Relaxed structures: IrCo

Films of IrCo with (001) faces were cut to different thicknesses. Each has the bulk's composition, and bare surfaces. Indices refer to the conventional cell of the ordered crystal (C2/m). On the cubic axes of the simpler crystal in which Co and Ir aren't told apart, (001) is of the type {311}. The in-plane lattice was held at the bulk's, and all atoms relaxed.

IrCo (C2/m), spin-polarized, relaxed in PBEsol (VASP):
{"group": "C2/m", "cell": {"a": 8.59, "b": 2.634, "c": 4.389, "beta": 100.66}, "sites": [["Co", "4i", 0.127, 0.5, 0.8804], ["Ir", "4i", 0.1233, 0, 0.3686]]}

The (001) surface of IrCo (C2/m), 4.3 Å film, spin-polarized, relaxed in PBEsol (VASP):
4
Lattice="2.6341 0 0 -1.3171 4.2955 0 0 0 16.18" pbc="T T F"
Ir 1.317 2.651 6.667
Co 1.317 0.336 7.416
Co 0 2.34 8.764
Ir 0 0.025 9.513

The (001) surface of IrCo (C2/m), 8.6 Å film, spin-polarized, relaxed in PBEsol (VASP):
8
Lattice="2.6341 0 0 -1.3171 4.2955 0 0 0 20.4942" pbc="T T F"
Ir 1.317 2.763 6.619
Co 1.317 0.388 7.495
Co 0 2.281 8.621
Ir 1.317 4.253 9.678
Ir 1.317 1.908 10.816
Co 0 3.88 11.873
Co 0 1.478 13
Ir 1.317 3.399 13.875

The (001) surface of IrCo (C2/m), 12.9 Å film, spin-polarized, relaxed in PBEsol (VASP):
12
Lattice="2.6341 0 0 -1.3171 4.2955 0 0 0 24.8083" pbc="T T F"
Ir 1.317 2.766 6.619
Co 1.317 0.384 7.516
Co 0 2.28 8.62
Ir 1.317 4.251 9.688
Ir 1.317 1.912 10.829
Co 0 3.858 11.874
Co 0 1.493 12.934
Ir 1.317 3.439 13.979
Ir 1.317 1.1 15.12
Co 0 3.071 16.188
Co 0 0.671 17.292
Ir 1.317 2.585 18.19

The (001) surface of IrCo (C2/m), 17.3 Å film, spin-polarized, relaxed in PBEsol (VASP):
16
Lattice="2.6341 0 0 -1.3171 4.2955 0 0 0 29.1224" pbc="T T F"
Ir 1.317 2.76 6.61
Co 1.317 0.381 7.511
Co 0 2.281 8.611
Ir 1.317 4.252 9.688
Ir 1.317 1.914 10.82
Co 0 3.861 11.885
Co 0 1.487 12.929
Ir 1.317 3.435 13.99
Ir 1.317 1.106 15.133
Co 0 3.054 16.193
Co 0 0.68 17.238
Ir 1.317 2.627 18.302
Ir 1.317 0.29 19.435
Co 0 2.26 20.511
Co 1.317 4.161 21.612
Ir 1.317 1.781 22.513
